Relaxed structures: In5Ga2AsSb6

One point defect at a time was put into In5Ga2AsSb6: Ga vacancy (next to 4 Sb); Ga vacancy (next to 1 As and 3 Sb); Sb vacancy (site 1 of 6). The perfect cell has 42 atoms. Its lattice was held, and the atoms relaxed.

In5Ga2AsSb6 (Cm), relaxed in r2SCAN:
{"group": "Cm", "cell": {"a": 7.808, "b": 4.508, "c": 25.927, "beta": 95.76}, "sites": [["As", "2a", 0.1819, 0.5, 0.0456], ["Ga", "2a", 0.2136, 0.5, 0.1411], ["Ga", "2a", 0.4253, 0, 0.2761], ["In", "2a", 0.0051, 0, 0.0154], ["In", "2a", 0.0721, 0.5, 0.7162], ["In", "2a", 0.1391, 0, 0.4174], ["In", "2a", 0.2886, 0, 0.8656], ["In", "2a", 0.3556, 0.5, 0.5667], ["Sb", "2a", 0.0356, 0.5, 0.6067], ["Sb", "2a", 0.1025, 0, 0.3077], ["Sb", "2a", 0.252, 0, 0.756], ["Sb", "2a", 0.3192, 0.5, 0.4574], ["Sb", "2a", 0.3909, 0, 0.173], ["Sb", "2a", 0.4685, 0.5, 0.9051]]}

In5Ga2AsSb6 (Cm), relaxed in PBEsol:
{"group": "Cm", "cell": {"a": 7.771, "b": 4.487, "c": 25.784, "beta": 95.77}, "sites": [["As", "2a", 0.182, 0.5, 0.0461], ["Ga", "2a", 0.214, 0.5, 0.1421], ["Ga", "2a", 0.4251, 0, 0.2756], ["In", "2a", 0.0054, 0, 0.0163], ["In", "2a", 0.072, 0.5, 0.7161], ["In", "2a", 0.1389, 0, 0.4165], ["In", "2a", 0.2887, 0, 0.866], ["In", "2a", 0.3554, 0.5, 0.5663], ["Sb", "2a", 0.0356, 0.5, 0.6067], ["Sb", "2a", 0.1022, 0, 0.3069], ["Sb", "2a", 0.2522, 0, 0.7563], ["Sb", "2a", 0.3191, 0.5, 0.4571], ["Sb", "2a", 0.3907, 0, 0.1724], ["Sb", "2a", 0.4687, 0.5, 0.9057]]}

In5Ga2AsSb6 (Cm), relaxed in r2SCAN+D3(BJ):
{"group": "Cm", "cell": {"a": 7.765, "b": 4.483, "c": 25.796, "beta": 95.76}, "sites": [["As", "2a", 0.1819, 0.5, 0.0456], ["Ga", "2a", 0.2136, 0.5, 0.1412], ["Ga", "2a", 0.4252, 0, 0.276], ["In", "2a", 0.0052, 0, 0.0156], ["In", "2a", 0.0721, 0.5, 0.7162], ["In", "2a", 0.1391, 0, 0.4171], ["In", "2a", 0.2886, 0, 0.8657], ["In", "2a", 0.3555, 0.5, 0.5666], ["Sb", "2a", 0.0356, 0.5, 0.6067], ["Sb", "2a", 0.1024, 0, 0.3075], ["Sb", "2a", 0.2521, 0, 0.7561], ["Sb", "2a", 0.3192, 0.5, 0.4574], ["Sb", "2a", 0.3909, 0, 0.1729], ["Sb", "2a", 0.4685, 0.5, 0.9054]]}

A neutral Ga vacancy (next to 4 Sb) in In5Ga2AsSb6 (Cm), 42-atom cell, spin-polarized, relaxed in r2SCAN:
41
Lattice="-6.7617 -3.9039 0 -6.7617 3.9039 0 2.2539 -1.3013 -25.7965" pbc="T T T"
In -11.263 -1.293 -25.326
In -6.766 -1.311 -25.326
In -2.267 -1.294 -25.325
As -8.995 0.015 -24.521
As -4.535 0.016 -24.523
As -0.003 -0.025 -24.521
Ga 0 -0.052 -22.028
Ga -8.97 0.026 -22.028
Ga -4.553 0.026 -22.029
Sb -4.508 -2.601 -21.302
Sb -2.255 1.301 -21.302
Sb -6.762 1.301 -20.968
Ga -4.486 -2.59 -18.634
Ga -2.254 1.276 -18.634
Sb -2.156 -1.358 -18.016
Sb -6.766 -1.257 -18
Sb -4.548 2.584 -18
In -6.765 -1.291 -15.169
In -2.248 -1.305 -15.184
In -4.518 2.6 -15.169
Sb -9.015 0.005 -14.084
Sb -4.508 0 -14.088
Sb -0.004 -0.003 -14.084
In -6.766 -3.897 -11.252
In -9.024 0 -11.252
In -4.505 -0.002 -11.256
Sb -4.511 -2.6 -10.186
Sb -6.764 1.302 -10.201
Sb -2.258 1.303 -10.186
In -6.766 1.304 -7.359
In -4.507 -2.599 -7.345
In -2.257 1.298 -7.345
Sb -6.764 -1.298 -6.303
Sb -2.253 -1.302 -6.288
Sb -4.512 2.603 -6.303
In -6.763 -1.299 -3.455
In -4.511 2.603 -3.455
In -2.255 -1.3 -3.432
Sb -6.757 -3.898 -2.406
Sb -9.018 -0.007 -2.406
Sb -4.516 0.005 -2.405

A neutral Ga vacancy (next to 4 Sb) in In5Ga2AsSb6 (Cm), 42-atom cell, spin-polarized, relaxed in PBEsol:
41
Lattice="-6.7302 -3.8857 0 -6.7302 3.8857 0 2.2434 -1.2952 -25.6537" pbc="T T T"
In -11.208 -1.285 -25.144
In -6.734 -1.308 -25.144
In -2.26 -1.286 -25.143
As -8.949 0.017 -24.353
As -4.518 0.018 -24.353
As -0.002 -0.029 -24.353
Ga 0.002 -0.074 -21.857
Ga -8.908 0.035 -21.857
Ga -4.549 0.036 -21.856
Sb -4.484 -2.591 -21.17
Sb -2.242 1.293 -21.17
Sb -6.728 1.294 -20.682
Ga -4.483 -2.587 -18.5
Ga -2.245 1.29 -18.5
Sb -2.111 -1.372 -17.981
Sb -6.733 -1.155 -17.979
Sb -4.61 2.523 -17.979
In -6.729 -1.277 -15.151
In -2.225 -1.306 -15.152
In -4.502 2.58 -15.151
Sb -6.728 -3.88 -14.05
Sb -8.978 -0.005 -14.05
Sb -4.478 -0.005 -14.052
In -6.731 -3.878 -11.231
In -8.981 -0.003 -11.231
In -4.481 -0.004 -11.232
Sb -6.731 1.296 -10.167
Sb -4.487 -2.59 -10.148
Sb -2.244 1.295 -10.148
In -4.483 -2.587 -7.317
In -6.736 1.298 -7.334
In -2.244 1.29 -7.317
Sb -6.73 -1.292 -6.267
Sb -4.49 2.589 -6.267
Sb -2.241 -1.297 -6.246
In -6.731 -1.294 -3.426
In -2.245 -1.294 -3.395
In -4.488 2.591 -3.426
Sb -6.722 -3.88 -2.367
Sb -8.974 -0.01 -2.367
Sb -4.497 0.006 -2.366

A neutral Ga vacancy (next to 4 Sb) in In5Ga2AsSb6 (Cm), 42-atom cell, spin-polarized, relaxed in r2SCAN+D3(BJ):
41
Lattice="-6.7249 -3.8826 0 -6.7249 3.8826 0 2.2416 -1.2942 -25.6662" pbc="T T T"
In -11.201 -1.285 -25.188
In -6.729 -1.305 -25.188
In -2.257 -1.285 -25.187
As -8.945 0.016 -24.385
As -4.513 0.017 -24.384
As -0.003 -0.027 -24.385
Ga 0.001 -0.057 -21.898
Ga -8.916 0.028 -21.898
Ga -4.533 0.028 -21.896
Sb -4.482 -2.588 -21.185
Sb -2.241 1.293 -21.185
Sb -6.725 1.294 -20.813
Ga -4.47 -2.583 -18.523
Ga -2.239 1.28 -18.523
Sb -2.127 -1.361 -17.947
Sb -6.724 -1.2 -17.939
Sb -4.564 2.54 -17.939
In -6.721 -1.281 -15.12
In -2.225 -1.304 -15.126
In -4.493 2.579 -15.12
Sb -6.722 -3.882 -14.028
Sb -8.965 -0.003 -14.028
Sb -4.475 -0.005 -14.03
In -6.727 -3.875 -11.212
In -8.974 -0.002 -11.212
In -4.48 -0.002 -11.213
Sb -6.727 1.296 -10.156
Sb -4.484 -2.587 -10.139
Sb -2.244 1.294 -10.139
In -4.483 -2.584 -7.313
In -6.733 1.299 -7.327
In -2.245 1.292 -7.313
Sb -6.728 -1.29 -6.27
Sb -2.243 -1.293 -6.252
Sb -4.489 2.589 -6.27
In -6.728 -1.292 -3.435
In -2.246 -1.292 -3.409
In -4.487 2.59 -3.435
Sb -6.721 -3.877 -2.384
Sb -8.969 -0.006 -2.384
Sb -4.495 0.007 -2.383

A neutral Ga vacancy (next to 1 As and 3 Sb) in In5Ga2AsSb6 (Cm), 42-atom cell, spin-polarized, relaxed in r2SCAN:
41
Lattice="-6.7617 -3.9039 0 -6.7617 3.9039 0 2.2539 -1.3013 -25.7965" pbc="T T T"
In -6.739 -1.221 -25.292
In -4.566 2.543 -25.292
In -2.396 -1.219 -25.237
As -6.809 -3.867 -24.627
As -9.071 0.023 -24.627
As -4.598 0.052 -24.215
Ga -6.737 -3.885 -22.159
Ga -9.02 -0.031 -22.159
Sb -6.725 1.28 -21.48
Sb -4.473 -2.56 -21.442
Sb -2.273 1.25 -21.442
Ga -4.453 -2.632 -18.796
Ga -6.677 1.252 -18.808
Ga -2.201 1.269 -18.796
Sb -6.698 -1.333 -17.924
Sb -2.194 -1.336 -17.947
Sb -4.449 2.564 -17.924
In -6.731 -1.318 -15.086
In -2.212 -1.326 -15.104
In -4.478 2.584 -15.086
Sb -8.984 -0.017 -14.031
Sb -4.468 -0.023 -14.04
Sb 0.03 -0.019 -14.031
In -9.007 0.001 -11.199
In -4.497 -0.006 -11.206
In 0.003 -0.008 -11.199
Sb -9.008 -2.604 -10.151
Sb -4.503 -2.608 -10.151
Sb -6.749 1.294 -10.143
In -4.523 -2.594 -7.311
In -6.78 1.312 -7.299
In -2.268 1.31 -7.311
Sb -11.28 -1.293 -6.261
Sb -6.775 -1.296 -6.261
Sb -2.276 -1.289 -6.257
In -6.794 -1.278 -3.409
In -2.303 -1.273 -3.403
In -4.544 2.619 -3.409
Sb -9.043 0.027 -2.382
Sb -0.037 0.011 -2.382
Sb -4.56 0.03 -2.348

A neutral Ga vacancy (next to 1 As and 3 Sb) in In5Ga2AsSb6 (Cm), 42-atom cell, spin-polarized, relaxed in PBEsol:
41
Lattice="-6.7302 -3.8857 0 -6.7302 3.8857 0 2.2434 -1.2952 -25.6537" pbc="T T T"
In -6.698 -1.203 -25.107
In -4.55 2.517 -25.107
In -2.391 -1.21 -25.048
As -6.779 -3.844 -24.486
As -9.034 0.022 -24.486
As -4.581 0.055 -23.967
Ga -6.703 -3.876 -22.01
Ga -8.969 -0.029 -22.01
Sb -4.445 -2.48 -21.371
Sb -6.609 1.225 -21.426
Sb -2.318 1.204 -21.371
Ga -4.436 -2.61 -18.723
Ga -6.641 1.244 -18.746
Ga -2.201 1.261 -18.723
Sb -11.162 -1.325 -17.861
Sb -6.677 -1.328 -17.861
Sb -2.181 -1.332 -17.885
In -2.208 -1.315 -15.054
In -11.199 -1.302 -15.034
In -6.715 -1.307 -15.034
Sb -8.954 -0.01 -13.967
Sb -4.459 -0.016 -13.99
Sb 0.019 -0.012 -13.967
In -4.486 0 -11.166
In -8.968 0.004 -11.147
In 0 -0.007 -11.147
Sb -4.487 -2.589 -10.099
Sb -6.723 1.291 -10.08
Sb -2.245 1.295 -10.099
In -4.498 -2.584 -7.271
In -2.254 1.302 -7.271
In -6.741 1.301 -7.243
Sb -11.219 -1.285 -6.207
Sb -6.74 -1.298 -6.207
Sb -2.264 -1.283 -6.207
In -11.234 -1.282 -3.364
In -6.75 -1.287 -3.364
In -2.29 -1.268 -3.363
Sb -8.984 0.027 -2.334
Sb -4.537 0.029 -2.296
Sb -0.028 -0.005 -2.334

A neutral Ga vacancy (next to 1 As and 3 Sb) in In5Ga2AsSb6 (Cm), 42-atom cell, spin-polarized, relaxed in r2SCAN+D3(BJ):
41
Lattice="-6.7249 -3.8826 0 -6.7249 3.8826 0 2.2416 -1.2942 -25.6662" pbc="T T T"
In -6.637 -1.239 -25.143
In -2.336 -1.24 -25.139
In -4.487 2.485 -25.143
As -8.97 0.001 -24.512
As -0.003 0.002 -24.512
As -4.489 0.003 -24.047
Ga -8.966 0 -22.057
Ga 0 -0.001 -22.057
Sb -4.483 -2.539 -21.352
Sb -6.679 1.268 -21.354
Sb -2.284 1.27 -21.352
Ga -4.478 -2.577 -18.708
Ga -6.703 1.282 -18.707
Ga -2.249 1.284 -18.708
Sb -6.719 -1.298 -17.846
Sb -2.236 -1.297 -17.849
Sb -4.477 2.585 -17.846
In -11.205 -1.291 -15.021
In -6.725 -1.299 -15.021
In -2.233 -1.299 -15.023
Sb -8.962 -0.001 -13.96
Sb -4.479 -0.002 -13.972
Sb 0.003 -0.003 -13.96
In -4.486 0.002 -11.155
In -8.963 0.002 -11.144
In 0 -0.004 -11.144
Sb -4.483 -2.586 -10.1
Sb -6.723 1.293 -10.085
Sb -2.243 1.293 -10.1
In -4.486 -2.586 -7.278
In -6.727 1.295 -7.256
In -2.245 1.295 -7.278
Sb -11.204 -1.289 -6.223
Sb -6.727 -1.3 -6.223
Sb -2.25 -1.289 -6.223
In -11.206 -1.288 -3.387
In -6.729 -1.299 -3.387
In -2.253 -1.288 -3.387
Sb -8.957 0.01 -2.351
Sb -0.004 -0.014 -2.351
Sb -4.502 0.011 -2.349

A neutral Sb vacancy (site 1 of 6) in In5Ga2AsSb6 (Cm), 42-atom cell, relaxed in r2SCAN:
41
Lattice="-6.7617 -3.9039 0 -6.7617 3.9039 0 2.2539 -1.3013 -25.7965" pbc="T T T"
In -11.267 -1.298 -25.628
In -6.763 -1.305 -25.628
In -2.252 -1.302 -25.162
As -6.731 -3.888 -24.717
As -9.014 -0.035 -24.717
As -4.538 0.017 -24.725
Ga -9.015 0.003 -22.233
Ga -4.506 -0.001 -22.238
Ga -0.003 -0.002 -22.233
Sb -9.015 -2.602 -21.396
Sb -4.508 -2.603 -21.396
Sb -6.76 1.301 -21.395
Ga -9.015 -2.599 -18.719
Ga -4.511 -2.605 -18.719
Ga -6.757 1.299 -18.719
Sb -6.76 -1.301 -17.885
Sb -2.253 -1.302 -17.895
Sb -4.507 2.601 -17.885
In -6.754 -1.299 -15.036
In -2.257 -1.3 -15.043
In -4.506 2.595 -15.036
Sb -9.014 0 -13.995
Sb -4.504 -0.002 -13.97
Sb 0.001 -0.001 -13.995
In -6.758 -3.905 -11.158
In -9.013 -0.003 -11.158
In -4.5 -0.005 -11.12
Sb -8.998 -2.597 -10.084
Sb -4.504 -2.62 -10.084
Sb -6.768 1.305 -10.096
In -4.5 -2.588 -7.227
In -6.746 1.293 -7.245
In -2.263 1.288 -7.227
Sb -6.748 -1.293 -6.161
Sb -2.254 -1.301 -6.151
Sb -4.508 2.586 -6.161
In -6.295 -0.977 -3.269
In -2.727 -1.028 -3.253
In -4.555 2.036 -3.269
Sb -6.758 -3.868 -2.647
Sb -9.045 -0.022 -2.647

A neutral Sb vacancy (site 1 of 6) in In5Ga2AsSb6 (Cm), 42-atom cell, relaxed in PBEsol:
41
Lattice="-6.7302 -3.8857 0 -6.7302 3.8857 0 2.2434 -1.2952 -25.6537" pbc="T T T"
In -6.733 -1.294 -25.511
In -4.489 2.592 -25.511
In -2.246 -1.294 -25.179
As -6.707 -3.87 -24.623
As -8.976 -0.028 -24.623
As -4.515 0.016 -24.621
Ga -8.975 0.018 -22.142
Ga -4.474 -0.007 -22.14
Ga -0.016 -0.008 -22.142
Sb -8.974 -2.582 -21.302
Sb -4.494 -2.594 -21.302
Sb -6.725 1.292 -21.302
Ga -8.973 -2.584 -18.63
Ga -4.492 -2.594 -18.63
Ga -6.726 1.293 -18.631
Sb -6.729 -1.294 -17.794
Sb -2.244 -1.295 -17.81
Sb -4.487 2.588 -17.794
In -6.723 -1.292 -14.957
In -2.25 -1.291 -14.97
In -4.487 2.583 -14.957
Sb -8.973 0.002 -13.909
Sb -4.484 -0.001 -13.878
Sb -0.002 -0.002 -13.909
In -8.972 0.002 -11.079
In -0.001 -0.002 -11.079
In -4.484 -0.002 -11.036
Sb -8.959 -2.581 -10.005
Sb -4.487 -2.608 -10.005
Sb -6.741 1.301 -10.006
In -4.487 -2.567 -7.159
In -6.708 1.282 -7.16
In -2.264 1.283 -7.159
Sb -6.724 -1.292 -6.064
Sb -2.247 -1.293 -6.067
Sb -4.486 2.584 -6.064
In -6.214 -0.993 -3.178
In -2.751 -1.002 -3.179
In -4.49 1.993 -3.178
Sb -6.728 -3.882 -2.664
Sb -8.975 -0.004 -2.664

A neutral Sb vacancy (site 1 of 6) in In5Ga2AsSb6 (Cm), 42-atom cell, relaxed in r2SCAN+D3(BJ):
41
Lattice="-6.7249 -3.8826 0 -6.7249 3.8826 0 2.2416 -1.2942 -25.6662" pbc="T T T"
In -11.208 -1.291 -25.504
In -6.727 -1.296 -25.504
In -2.241 -1.295 -25.102
As -6.697 -3.867 -24.609
As -8.966 -0.032 -24.609
As -4.512 0.017 -24.613
Ga -8.967 0.008 -22.133
Ga -4.477 -0.003 -22.135
Ga -0.007 -0.004 -22.133
Sb -8.967 -2.584 -21.3
Sb -4.487 -2.59 -21.3
Sb -6.722 1.292 -21.299
Ga -8.966 -2.584 -18.633
Ga -4.487 -2.591 -18.633
Ga -6.72 1.292 -18.633
Sb -6.723 -1.293 -17.8
Sb -2.241 -1.294 -17.813
Sb -4.483 2.586 -17.8
In -6.717 -1.291 -14.964
In -2.247 -1.291 -14.974
In -4.482 2.58 -14.964
Sb -8.965 0.001 -13.923
Sb -4.48 -0.002 -13.892
Sb 0 -0.001 -13.923
In -8.965 -0.001 -11.098
In -4.478 -0.003 -11.054
In 0.001 0 -11.098
Sb -8.95 -2.581 -10.02
Sb -4.481 -2.607 -10.02
Sb -6.735 1.3 -10.029
In -4.48 -2.575 -7.177
In -6.711 1.286 -7.191
In -2.251 1.284 -7.177
Sb -6.711 -1.285 -6.102
Sb -2.247 -1.291 -6.098
Sb -4.484 2.572 -6.102
In -6.234 -0.973 -3.223
In -2.726 -1.014 -3.214
In -4.515 2.003 -3.223
Sb -6.72 -3.856 -2.641
Sb -8.987 -0.017 -2.641
